Relaxed structures: CdSn2Se3

In CdSn2Se3, every Cd atom was replaced by Zn or Hg. Each began in the structure of CdSn2Se3, and the atoms and the lattice relaxed within its symmetry.

CdSn2Se3 (I4/mmm), relaxed in LDA (GPAW):
{"group": "I4/mmm", "cell": {"a": 4.108, "c": 17.244}, "sites": [["Cd", "2a", 0, 0, 0], ["Se", "2b", 0, 0, 0.5], ["Se", "4e", 0, 0, 0.1607], ["Sn", "4e", 0, 0, 0.3364]]}

CdSn2Se3 (I4/mmm), relaxed in SCAN (VASP):
{"group": "I4/mmm", "cell": {"a": 4.207, "c": 17.62}, "sites": [["Cd", "2a", 0, 0, 0], ["Se", "2b", 0, 0, 0.5], ["Se", "4e", 0, 0, 0.1569], ["Sn", "4e", 0, 0, 0.3391]]}

ZnSn2Se3 (I4/mmm), unstable to distortion according to a learned potential, relaxed in r2SCAN (VASP):
{"group": "I4/mmm", "cell": {"a": 4.201, "c": 17.392}, "sites": [["Se", "2b", 0, 0, 0.5], ["Se", "4e", 0, 0, 0.1422], ["Sn", "4e", 0, 0, 0.3431], ["Zn", "2a", 0, 0, 0]]}

ZnSn2Se3 (I4/mmm), unstable to distortion according to a learned potential, relaxed in PBEsol (VASP):
{"group": "I4/mmm", "cell": {"a": 4.132, "c": 17.004}, "sites": [["Se", "2b", 0, 0, 0.5], ["Se", "4e", 0, 0, 0.1485], ["Sn", "4e", 0, 0, 0.3382], ["Zn", "2a", 0, 0, 0]]}

ZnSn2Se3 (I4/mmm), unstable to distortion according to a learned potential, relaxed in LDA (GPAW):
{"group": "I4/mmm", "cell": {"a": 4.087, "c": 16.8}, "sites": [["Se", "2b", 0, 0, 0.5], ["Se", "4e", 0, 0, 0.1482], ["Sn", "4e", 0, 0, 0.3377], ["Zn", "2a", 0, 0, 0]]}

HgSn2Se3 (I4/mmm), unstable to distortion according to a learned potential, relaxed in PBEsol (VASP):
{"group": "I4/mmm", "cell": {"a": 4.113, "c": 17.794}, "sites": [["Hg", "2a", 0, 0, 0], ["Se", "2b", 0, 0, 0.5], ["Se", "4e", 0, 0, 0.1703], ["Sn", "4e", 0, 0, 0.3356]]}

HgSn2Se3 (I4/mmm), unstable to distortion according to a learned potential, relaxed in LDA (GPAW):
{"group": "I4/mmm", "cell": {"a": 4.078, "c": 17.54}, "sites": [["Hg", "2a", 0, 0, 0], ["Se", "2b", 0, 0, 0.5], ["Se", "4e", 0, 0, 0.1691], ["Sn", "4e", 0, 0, 0.3356]]}

HgSn2Se3 (I4/mmm), unstable to distortion according to a learned potential, relaxed in SCAN (VASP):
{"group": "I4/mmm", "cell": {"a": 4.128, "c": 18.153}, "sites": [["Hg", "2a", 0, 0, 0], ["Se", "2b", 0, 0, 0.5], ["Se", "4e", 0, 0, 0.1728], ["Sn", "4e", 0, 0, 0.3354]]}

ZnSn2Se3 (I4/mmm), held on the lattice of CdSn2Se3, relaxed in r2SCAN (VASP):
{"group": "I4/mmm", "cell": {"a": 4.215, "c": 17.627}, "sites": [["Se", "2b", 0, 0, 0.5], ["Se", "4e", 0, 0, 0.1399], ["Sn", "4e", 0, 0, 0.3452], ["Zn", "2a", 0, 0, 0]]}

ZnSn2Se3 (I4/mmm), held on the lattice of CdSn2Se3, relaxed in PBEsol (VASP):
{"group": "I4/mmm", "cell": {"a": 4.156, "c": 17.44}, "sites": [["Se", "2b", 0, 0, 0.5], ["Se", "4e", 0, 0, 0.1447], ["Sn", "4e", 0, 0, 0.3415], ["Zn", "2a", 0, 0, 0]]}

ZnSn2Se3 (I4/mmm), held on the lattice of CdSn2Se3, relaxed in LDA (GPAW):
{"group": "I4/mmm", "cell": {"a": 4.108, "c": 17.243}, "sites": [["Se", "2b", 0, 0, 0.5], ["Se", "4e", 0, 0, 0.1444], ["Sn", "4e", 0, 0, 0.3409], ["Zn", "2a", 0, 0, 0]]}
